Relaxed structures: Ga3AlNP3

In Ga3AlNP3, every Ga atom was replaced by B or In. Each began in the structure of Ga3AlNP3, and the atoms and the lattice relaxed within its symmetry.

Ga3AlNP3 (Amm2), relaxed in PBEsol (VASP):
{"group": "Amm2", "cell": {"a": 3.646, "b": 7.386, "c": 10.409}, "sites": [["Al", "2a", 0, 0, 0.4712], ["Ga", "2a", 0, 0, 0.0047], ["Ga", "4e", 0.5, 0.2261, 0.2614], ["N", "2b", 0.5, 0, 0.3766], ["P", "2b", 0.5, 0, 0.8746], ["P", "4d", 0, 0.2442, 0.625]]}

Ga3AlNP3 (Amm2), relaxed in GAM (VASP):
{"group": "Amm2", "cell": {"a": 3.701, "b": 7.48, "c": 10.557}, "sites": [["Al", "2a", 0, 0, 0.4767], ["Ga", "2a", 0, 0, 0.0032], ["Ga", "4e", 0.5, 0.2297, 0.2596], ["N", "2b", 0.5, 0, 0.3782], ["P", "2b", 0.5, 0, 0.8747], ["P", "4d", 0, 0.2453, 0.624]]}

Ga3AlNP3 (Amm2), relaxed in LDA (SIESTA):
{"group": "Amm2", "cell": {"a": 3.632, "b": 7.355, "c": 10.376}, "sites": [["Al", "2a", 0, 0, 0.4709], ["Ga", "2a", 0, 0, 0.0052], ["Ga", "4e", 0.5, 0.2266, 0.2612], ["N", "2b", 0.5, 0, 0.3765], ["P", "2b", 0.5, 0, 0.875], ["P", "4d", 0, 0.2434, 0.6249]]}

B3AlNP3 (Amm2), relaxed in PBEsol (VASP):
{"group": "Amm2", "cell": {"a": 3.189, "b": 6.387, "c": 9.174}, "sites": [["Al", "2a", 0, 0, 0.4683], ["B", "2a", 0, 0, 0.0038], ["B", "4e", 0.5, 0.218, 0.261], ["N", "2b", 0.5, 0, 0.354], ["P", "2b", 0.5, 0, 0.8797], ["P", "4d", 0, 0.2335, 0.1361]]}

B3AlNP3 (Amm2), relaxed in GAM (VASP):
{"group": "Amm2", "cell": {"a": 3.192, "b": 6.387, "c": 9.168}, "sites": [["Al", "2a", 0, 0, 0.4708], ["B", "2a", 0, 0, 0.0028], ["B", "4e", 0.5, 0.2202, 0.2602], ["N", "2b", 0.5, 0, 0.356], ["P", "2b", 0.5, 0, 0.879], ["P", "4d", 0, 0.2324, 0.1355]]}

B3AlNP3 (Amm2), relaxed in LDA (SIESTA):
{"group": "Amm2", "cell": {"a": 3.18, "b": 6.361, "c": 9.145}, "sites": [["Al", "2a", 0, 0, 0.4683], ["B", "2a", 0, 0, 0.0036], ["B", "4e", 0.5, 0.2179, 0.2615], ["N", "2b", 0.5, 0, 0.3544], ["P", "2b", 0.5, 0, 0.8793], ["P", "4d", 0, 0.234, 0.1358]]}

In3AlNP3 (Amm2), relaxed in r2SCAN (VASP):
{"group": "Amm2", "cell": {"a": 3.848, "b": 7.963, "c": 11.153}, "sites": [["Al", "2a", 0, 0, 0.4756], ["In", "2a", 0, 0, 0.0068], ["In", "4e", 0.5, 0.2276, 0.2616], ["N", "2b", 0.5, 0, 0.3874], ["P", "2b", 0.5, 0, 0.8719], ["P", "4d", 0, 0.2326, 0.6175]]}

In3AlNP3 (Amm2), relaxed in PBEsol (VASP):
{"group": "Amm2", "cell": {"a": 3.821, "b": 7.941, "c": 11.128}, "sites": [["Al", "2a", 0, 0, 0.4725], ["In", "2a", 0, 0, 0.009], ["In", "4e", 0.5, 0.2273, 0.2621], ["N", "2b", 0.5, 0, 0.3867], ["P", "2b", 0.5, 0, 0.8723], ["P", "4d", 0, 0.2308, 0.6176]]}

In3AlNP3 (Amm2), relaxed in GAM (VASP):
{"group": "Amm2", "cell": {"a": 3.925, "b": 8.002, "c": 11.258}, "sites": [["Al", "2a", 0, 0, 0.4822], ["In", "2a", 0, 0, 0.0034], ["In", "4e", 0.5, 0.2309, 0.2594], ["N", "2b", 0.5, 0, 0.387], ["P", "2b", 0.5, 0, 0.8727], ["P", "4d", 0, 0.2355, 0.618]]}

In3AlNP3 (Amm2), relaxed in LDA (SIESTA):
{"group": "Amm2", "cell": {"a": 3.816, "b": 7.906, "c": 11.082}, "sites": [["Al", "2a", 0, 0, 0.4726], ["In", "2a", 0, 0, 0.0091], ["In", "4e", 0.5, 0.2276, 0.2618], ["N", "2b", 0.5, 0, 0.3865], ["P", "2b", 0.5, 0, 0.8727], ["P", "4d", 0, 0.2305, 0.6178]]}

In3AlNP3 (Amm2), held on the lattice of Ga3AlNP3, relaxed in r2SCAN (VASP):
{"group": "Amm2", "cell": {"a": 3.655, "b": 7.401, "c": 10.426}, "sites": [["Al", "2a", 0, 0, 0.4506], ["In", "2a", 0, 0, 0.0327], ["In", "4e", 0.5, 0.2407, 0.2594], ["N", "2b", 0.5, 0, 0.3762], ["P", "2b", 0.5, 0, 0.891], ["P", "4d", 0, 0.2037, 0.6154]]}

In3AlNP3 (Amm2), held on the lattice of Ga3AlNP3, relaxed in PBEsol (VASP):
{"group": "Amm2", "cell": {"a": 3.648, "b": 7.386, "c": 10.406}, "sites": [["Al", "2a", 0, 0, 0.44], ["In", "2a", 0, 0, 0.0448], ["In", "4e", 0.5, 0.2475, 0.2593], ["N", "2b", 0.5, 0, 0.3691], ["P", "2b", 0.5, 0, 0.8994], ["P", "4d", 0, 0.1934, 0.6141]]}

In3AlNP3 (Amm2), held on the lattice of Ga3AlNP3, relaxed in GAM (VASP):
{"group": "Amm2", "cell": {"a": 3.702, "b": 7.482, "c": 10.555}, "sites": [["Al", "2a", 0, 0, 0.4673], ["In", "2a", 0, 0, 0.0157], ["In", "4e", 0.5, 0.2331, 0.259], ["N", "2b", 0.5, 0, 0.3851], ["P", "2b", 0.5, 0, 0.8793], ["P", "4d", 0, 0.219, 0.6172]]}

In3AlNP3 (Amm2), held on the lattice of Ga3AlNP3, relaxed in LDA (SIESTA):
{"group": "Amm2", "cell": {"a": 3.634, "b": 7.354, "c": 10.373}, "sites": [["Al", "2a", 0, 0, 0.4404], ["In", "2a", 0, 0, 0.0444], ["In", "4e", 0.5, 0.2468, 0.259], ["N", "2b", 0.5, 0, 0.3699], ["P", "2b", 0.5, 0, 0.8989], ["P", "4d", 0, 0.1935, 0.6142]]}
